Computed properties of CsSnAs (P63mc)

CsSnAs was built from KSnAs (P63mc) by replacing K by Cs.

How was it computed?
Structure relaxed by PBEsol in the program VASP. Also run on that structure: G0W0@PBE (VASP) and r2SCAN+D3(BJ) (GPAW). Relaxed separately: the machine-learned potential PET-MAD-S 1.6.

Computing times, on virtual CPUs of a shared Intel Xeon server
Method | k-points | One run
PBEsol (VASP) | 8×8×2 | not given
r2SCAN+D3(BJ) (GPAW) | 8×8×2 | 4.2 min on 2 CPUs
PBE0@PBE (GPAW) | 4×4×1 | 37 s on 2 CPUs
G0W0@PBE (VASP) | 4×4×1 | not given
PET-MAD-S 1.6 | n/a | under 1 s on 1 CPU
One run is the wall time to compute the 6-atom cell from scratch, at fixed geometry with those k-points, plus any analysis of its bands, orbitals and charges, which differs between methods.

The G0W0@PBE k-mesh misses a band edge, which was reached by a step of 0.20 eV along the PBEsol bands. A review of the runs doubts the band gap from PBE0@PBE (GPAW) and G0W0@PBE (VASP), as the step to a band edge, which was taken from another method's bands, may not hold here.

Where are the atoms?
The crystal is hexagonal (P63mc). Its primitive cell in extended XYZ format, in Å:
6
Lattice="4.2053 0 0 -2.1027 3.6419 0 0 0 13.6864" pbc="T T T"
Cs 0 2.428 13.621
Cs 2.103 1.214 6.778
As 0 2.428 9.277
As 2.103 1.214 2.434
Sn 0 0 3.723
Sn 0 0 10.566

What does the calculation predict?
Property | Method and value
Band gap (eV) | PBEsol gives 0.38, G0W0@PBE gives 0.29, r2SCAN+D3(BJ) gives 0.52
Formation energy (eV/atom) | PBEsol gives −0.390, PET-MAD-S 1.6 gives −0.486
Volume per atom (Å³) | PBEsol gives 34.94, PET-MAD-S 1.6 gives 36.13
Bulk modulus (GPa) | PBEsol gives 27, PET-MAD-S 1.6 gives 23
Harmonic-mean electron mass (m_e) | PBEsol gives 0.369
Harmonic-mean hole mass (m_e) | PBEsol gives 0.25
Shear modulus (GPa) | PBEsol gives 16, PET-MAD-S 1.6 gives 14

In PBEsol the gap is indirect; the conduction edge is mainly Sn p and As p. PBEsol+D3(BJ) in the program GPAW disagrees on the harmonic-mean electron mass, giving 0.168 m_e.

What is known of its stability?
At 0 K, PBEsol finds no imaginary vibration at the zone centre.